Relaxed structures: C7H4F2Se

Hydrostatic pressure was applied to C7H4F2Se. The atoms and the lattice relaxed at each pressure.

C7H4F2Se (P21/m), relaxed in HSE06+D3 (VASP):
{"group": "P2_1/m", "cell": {"a": 4.128, "b": 12.854, "c": 7.385, "beta": 93.37}, "sites": [["C", "2e", 0.1307, 0.25, 0.6208], ["C", "4f", 0.2112, 0.1544, 0.5367], ["C", "4f", 0.3385, 0.1305, 0.3749], ["C", "4f", 0.4391, 0.1967, 0.2385], ["F", "4f", 0.1459, 0.0701, 0.6355], ["H", "4f", 0.3611, 0.0478, 0.3504], ["H", "4f", 0.4731, 0.6585, 0.8799], ["Se", "2e", 0.0652, 0.75, 0.1655]]}

C7H4F2Se (P21/m), relaxed in r2SCAN+D3(BJ) (our DFT code):
{"group": "P2_1/m", "cell": {"a": 4.042, "b": 12.817, "c": 7.302, "beta": 94.67}, "sites": [["C", "2e", 0.1266, 0.25, 0.6207], ["C", "4f", 0.2085, 0.1541, 0.5367], ["C", "4f", 0.3397, 0.13, 0.3742], ["C", "4f", 0.4432, 0.1963, 0.2379], ["F", "4f", 0.141, 0.0697, 0.6353], ["H", "4f", 0.3617, 0.047, 0.35], ["H", "4f", 0.4667, 0.6582, 0.8807], ["Se", "2e", 0.0717, 0.75, 0.1635]]}

C7H4F2Se (P21/m), relaxed in r2SCAN+D4 (our DFT code):
{"group": "P2_1/m", "cell": {"a": 4.051, "b": 12.851, "c": 7.323, "beta": 94.52}, "sites": [["C", "2e", 0.1264, 0.25, 0.62], ["C", "4f", 0.2082, 0.1544, 0.5362], ["C", "4f", 0.339, 0.1303, 0.374], ["C", "4f", 0.4419, 0.1965, 0.2378], ["F", "4f", 0.141, 0.0702, 0.6345], ["H", "4f", 0.3613, 0.0475, 0.3499], ["H", "4f", 0.4687, 0.6584, 0.8807], ["Se", "2e", 0.0715, 0.75, 0.1645]]}

C7H4F2Se (P21/m), at 0.5 GPa, relaxed in HSE06+D3 (VASP):
{"group": "P2_1/m", "cell": {"a": 4.074, "b": 12.618, "c": 7.194, "beta": 94.54}, "sites": [["C", "2e", 0.1263, 0.25, 0.6264], ["C", "4f", 0.2091, 0.1528, 0.5417], ["C", "4f", 0.338, 0.1284, 0.3771], ["C", "4f", 0.4411, 0.1957, 0.2388], ["F", "4f", 0.1444, 0.067, 0.6432], ["H", "4f", 0.3603, 0.0442, 0.3518], ["H", "4f", 0.4683, 0.6568, 0.8812], ["Se", "2e", 0.0737, 0.75, 0.157]]}

C7H4F2Se (P21/m), at 0.5 GPa, relaxed in rVV10 (our DFT code):
{"group": "P2_1/m", "cell": {"a": 3.96, "b": 12.65, "c": 7.183, "beta": 95.43}, "sites": [["C", "2e", 0.1275, 0.25, 0.626], ["C", "4f", 0.21, 0.1524, 0.5409], ["C", "4f", 0.3395, 0.1274, 0.3748], ["C", "4f", 0.4437, 0.1953, 0.2356], ["F", "4f", 0.144, 0.0657, 0.6446], ["H", "4f", 0.3618, 0.043, 0.3491], ["H", "4f", 0.4647, 0.6562, 0.8851], ["Se", "2e", 0.0743, 0.75, 0.1519]]}

C7H4F2Se (P21/m), at 0.5 GPa, relaxed in r2SCAN+D4 (our DFT code):
{"group": "P2_1/m", "cell": {"a": 4.0, "b": 12.619, "c": 7.18, "beta": 95.44}, "sites": [["C", "2e", 0.1232, 0.25, 0.6248], ["C", "4f", 0.2068, 0.1527, 0.5406], ["C", "4f", 0.3387, 0.1281, 0.3764], ["C", "4f", 0.4427, 0.1955, 0.2384], ["F", "4f", 0.1405, 0.0672, 0.6413], ["H", "4f", 0.3608, 0.044, 0.3516], ["H", "4f", 0.4667, 0.6566, 0.8816], ["Se", "2e", 0.0786, 0.75, 0.1579]]}

C7H4F2Se (P21/m), at 1 GPa, relaxed in HSE06+D3 (VASP):
{"group": "P2_1/m", "cell": {"a": 4.042, "b": 12.47, "c": 7.044, "beta": 95.48}, "sites": [["C", "2e", 0.1234, 0.25, 0.63], ["C", "4f", 0.2081, 0.1517, 0.5451], ["C", "4f", 0.3383, 0.127, 0.3782], ["C", "4f", 0.4438, 0.1951, 0.2384], ["F", "4f", 0.1436, 0.0651, 0.6487], ["H", "4f", 0.3601, 0.0419, 0.3522], ["H", "4f", 0.4633, 0.6555, 0.8828], ["Se", "2e", 0.0797, 0.75, 0.1513]]}

C7H4F2Se (P21/m), at 1 GPa, relaxed in r2SCAN+D4 (our DFT code):
{"group": "P2_1/m", "cell": {"a": 3.99, "b": 12.438, "c": 7.046, "beta": 96.4}, "sites": [["C", "2e", 0.1217, 0.25, 0.6285], ["C", "4f", 0.2068, 0.1514, 0.5442], ["C", "4f", 0.3396, 0.1264, 0.3784], ["C", "4f", 0.4454, 0.1947, 0.2393], ["F", "4f", 0.1411, 0.0648, 0.6471], ["H", "4f", 0.3614, 0.0411, 0.353], ["H", "4f", 0.462, 0.6552, 0.8814], ["Se", "2e", 0.0831, 0.75, 0.1528]]}
